Relaxed structures: SiSn

One point defect at a time was put into SiSn: Si vacancy (site 2 of 3); Sn vacancy (site 1 of 3); Si interstitial. The perfect cell has 24 atoms. Its lattice was held, and the atoms relaxed.

A neutral Si vacancy (site 2 of 3) in SiSn (P3m1), 24-atom cell, spin-polarized, relaxed in PBEsol (VASP):
{"group": "P3m1", "cell": {"a": 8.482, "c": 10.36}, "sites": [["Si", "1c", "2/3", "1/3", 0.0768], ["Si", "1c", "2/3", "1/3", 0.8475], ["Si", "3d", 0.1606, 0.3212, 0.8333], ["Si", "3d", 0.1631, 0.3262, 0.0623], ["Si", "3d", 0.5013, 0.0026, 0.5072], ["Sn", "1a", 0, 0, 0.7061], ["Sn", "1b", "1/3", "2/3", 0.1418], ["Sn", "1b", "1/3", "2/3", 0.4245], ["Sn", "3d", 0.0019, 0.5009, 0.7592], ["Sn", "3d", 0.3059, 0.1529, 0.4419], ["Sn", "3d", 0.329, 0.1645, 0.1613]]}

A neutral Sn vacancy (site 1 of 3) in SiSn (P3m1), 24-atom cell, spin-polarized, relaxed in PBEsol (VASP):
{"group": "P3m1", "cell": {"a": 8.482, "c": 10.36}, "sites": [["Si", "1a", 0, 0, 0.7546], ["Si", "1c", "2/3", "1/3", 0.0611], ["Si", "1c", "2/3", "1/3", 0.8326], ["Si", "3d", 0.1574, 0.3149, 0.8231], ["Si", "3d", 0.1639, 0.3279, 0.0522], ["Si", "3d", 0.5038, 0.0076, 0.488], ["Sn", "1b", "1/3", "2/3", 0.1344], ["Sn", "1b", "1/3", "2/3", 0.4166], ["Sn", "3d", 0.289, 0.1445, 0.4274], ["Sn", "3d", 0.3308, 0.1654, 0.1488], ["Sn", "3d", 0.5001, 0.0002, 0.7413]]}

A neutral Si interstitial in SiSn (P3m1), 24-atom cell, relaxed in PBEsol (VASP):
25
Lattice="8.4818 0 0 -4.2409 7.3455 0 0 0 10.3601" pbc="T T T"
Si 0.179 0.967 0.489
Si 3.835 2.773 0.546
Si 1.371 3.032 0.49
Si -2.603 6.309 0.547
Si 1.74 6.343 0.882
Sn 6.245 1.572 1.414
Sn -0.357 4.825 1.415
Sn 3.908 5.089 1.695
Sn 2.711 0.884 1.933
Sn 6.292 1.266 4.277
Sn -0.072 4.936 4.278
Sn 4.297 4.865 4.484
Sn 2.104 1.234 4.664
Si 8.367 0.008 5.204
Si 2.056 3.769 5.204
Si 0.033 7.327 5.324
Si -2.054 3.634 5.352
Sn 2.127 3.762 7.797
Sn 4.167 7.295 7.797
Sn 0.039 7.323 7.922
Sn -2.038 3.625 7.981
Si 4.219 2.476 8.628
Si -2.155 6.126 8.628
Si 0.131 2.372 8.792
Si 2.108 6.128 8.919
